Relaxed structures from a DFT study of 3C-SiC (F-43m) with Ge on 0.926% of the C sites (4.5×10²⁰ cm⁻³); periodic array of neutral dopants, at the undoped r2SCAN lattice

They can include metastable forms, forms that only their symmetry keeps from distorting, and reference structures, such as a clean host or a free molecule. Many lattices were held, and may come from another functional.

A doped cell (107 C, 1 Ge and 108 Si atoms), relaxed in r2SCAN on the undoped crystal's lattice:
216
Lattice="13.07 0 0 0 13.07 0 0 0 13.07" pbc="T T T"
Si 4.368 0.003 0.003
Si 8.711 0.003 0.003
Si 2.181 2.19 0.003
Si 6.54 2.184 0.003
Si 10.853 2.217 0.003
Si 4.362 4.361 0.003
Si 8.704 4.366 0.002
Si 13.067 4.359 0.003
Si 2.181 6.533 0.003
Si 6.544 6.526 0.002
Si 10.886 6.53 0.003
Si 4.395 8.675 0.003
Si 8.709 8.708 0.003
Si 13.067 8.702 0.003
Si 6.537 10.889 0.003
Si 10.88 10.889 0.003
Si 12.909 0.161 0.161
Si 2.339 10.731 0.161
C 1.087 1.15 1.15
C 5.451 1.093 1.093
C 9.792 1.097 1.097
C 3.272 3.273 1.093
C 7.623 3.272 1.094
C 11.973 3.278 1.097
C 1.089 5.446 1.092
C 5.451 5.445 1.094
C 9.798 5.447 1.094
C 3.276 7.613 1.097
C 7.625 7.62 1.094
C 11.977 7.619 1.093
C 1.091 9.742 1.15
C 5.457 9.794 1.097
C 9.797 9.798 1.093
C 3.328 11.979 1.15
C 7.624 11.981 1.092
C 11.921 11.983 1.15
Si 2.181 0.003 2.19
Si 6.54 0.003 2.184
Si 10.853 0.003 2.217
Si 4.359 2.18 2.18
Si 8.707 2.185 2.185
Si 13.067 2.217 2.217
Si 2.181 4.361 2.184
Si 6.536 4.357 2.182
Si 10.885 4.363 2.185
Si 4.363 6.529 2.185
Si 8.713 6.534 2.182
Si 13.068 6.53 2.184
Si 2.182 8.675 2.217
Si 6.541 8.707 2.185
Si 10.89 8.711 2.18
Si 4.395 10.888 2.217
Si 8.709 10.889 2.184
Si 13.067 10.889 2.19
C 3.272 1.093 3.273
C 7.623 1.094 3.272
C 11.973 1.097 3.278
C 1.091 3.29 3.29
C 5.447 3.269 3.269
C 9.799 3.271 3.271
C 3.272 5.445 3.272
C 7.624 5.446 3.27
C 11.976 5.447 3.272
C 1.088 7.601 3.29
C 5.45 7.62 3.271
C 9.801 7.623 3.269
C 3.276 9.794 3.278
C 7.625 9.798 3.272
C 11.977 9.798 3.273
C 1.089 11.981 3.27
C 5.469 11.983 3.29
C 9.78 11.979 3.29
Si 4.362 0.003 4.361
Si 8.704 0.002 4.366
Si 13.067 0.003 4.359
Si 2.181 2.184 4.361
Si 6.536 2.182 4.357
Si 10.885 2.185 4.363
Si 4.36 4.357 4.357
Si 8.711 4.359 4.359
Si 13.068 4.366 4.366
Si 2.181 6.526 4.366
Si 6.537 6.533 4.359
Si 10.888 6.534 4.357
Si 4.363 8.707 4.363
Si 8.713 8.71 4.357
Si 13.068 8.708 4.361
Si 2.181 10.889 4.359
Si 6.544 10.889 4.366
Si 10.886 10.889 4.361
C 1.089 1.092 5.446
C 5.451 1.094 5.445
C 9.798 1.094 5.447
C 3.272 3.272 5.445
C 7.624 3.27 5.446
C 11.976 3.272 5.447
C 1.089 5.446 5.446
C 5.448 5.446 5.446
C 9.8 5.446 5.446
C 3.272 7.62 5.447
C 7.624 7.622 5.446
C 11.976 7.62 5.445
C 1.089 9.8 5.446
C 5.451 9.798 5.447
C 9.798 9.798 5.445
C 3.27 11.981 5.446
C 7.624 11.981 5.446
C 11.978 11.981 5.446
Si 2.181 0.003 6.533
Si 6.544 0.002 6.526
Si 10.886 0.003 6.53
Si 4.363 2.185 6.529
Si 8.713 2.182 6.534
Si 13.068 2.184 6.53
Si 2.181 4.366 6.526
Si 6.537 4.359 6.533
Si 10.888 4.357 6.534
Si 4.36 6.534 6.534
Si 8.711 6.533 6.533
Si 13.068 6.526 6.526
Si 2.181 8.708 6.53
Si 6.536 8.71 6.534
Si 10.885 8.707 6.529
Si 4.362 10.889 6.53
Si 8.704 10.889 6.526
Si 13.067 10.889 6.533
C 3.276 1.097 7.613
C 7.625 1.094 7.62
C 11.977 1.093 7.619
C 1.088 3.29 7.601
C 5.45 3.271 7.62
C 9.801 3.269 7.623
C 3.272 5.447 7.62
C 7.624 5.446 7.622
C 11.976 5.445 7.62
C 1.091 7.601 7.601
C 5.447 7.623 7.623
C 9.799 7.62 7.62
C 3.272 9.798 7.619
C 7.623 9.798 7.62
C 11.973 9.794 7.613
C 1.089 11.981 7.621
C 5.469 11.979 7.601
C 9.78 11.983 7.601
Si 4.395 0.003 8.675
Si 8.709 0.003 8.708
Si 13.067 0.003 8.702
Si 2.182 2.217 8.675
Si 6.541 2.185 8.707
Si 10.89 2.18 8.711
Si 4.363 4.363 8.707
Si 8.713 4.357 8.71
Si 13.068 4.361 8.708
Si 2.181 6.53 8.708
Si 6.536 6.534 8.71
Si 10.885 6.529 8.707
Si 4.359 8.711 8.711
Si 8.707 8.707 8.707
Si 13.067 8.675 8.675
Si 2.181 10.889 8.702
Si 6.54 10.889 8.708
Si 10.853 10.888 8.675
C 1.091 1.15 9.742
C 1.087 9.742 9.742
C 3.328 11.983 9.742
C 11.921 11.979 9.742
C 5.457 1.097 9.794
C 9.797 1.093 9.798
C 3.276 3.278 9.794
C 7.625 3.272 9.798
C 11.977 3.273 9.798
C 1.089 5.446 9.8
C 5.451 5.447 9.798
C 9.798 5.445 9.798
C 3.272 7.619 9.798
C 7.623 7.62 9.798
C 11.973 7.613 9.794
C 5.451 9.798 9.798
C 9.792 9.794 9.794
C 7.624 11.981 9.8
Si 2.339 0.161 10.731
Si 12.909 10.731 10.731
Si 6.537 0.003 10.889
Si 10.88 0.003 10.889
Si 4.395 2.217 10.888
Si 8.709 2.184 10.889
Si 13.067 2.19 10.889
Si 2.181 4.359 10.889
Si 6.544 4.366 10.889
Si 10.886 4.361 10.889
Si 4.362 6.53 10.889
Si 8.704 6.526 10.889
Si 13.067 6.533 10.889
Si 2.181 8.702 10.889
Si 6.54 8.708 10.889
Si 10.853 8.675 10.888
Si 4.368 10.889 10.889
Si 8.711 10.889 10.889
C 3.328 1.15 11.979
C 7.624 1.092 11.981
C 11.921 1.15 11.983
C 1.089 3.27 11.981
C 5.469 3.29 11.983
C 9.78 3.29 11.979
C 3.27 5.446 11.981
C 7.624 5.446 11.981
C 11.978 5.446 11.981
C 1.089 7.621 11.981
C 5.469 7.601 11.979
C 9.78 7.601 11.983
C 3.328 9.742 11.983
C 11.921 9.742 11.979
C 7.624 9.8 11.981
Ge 1.089 11.981 11.981
C 5.449 11.981 11.981
C 9.8 11.981 11.981
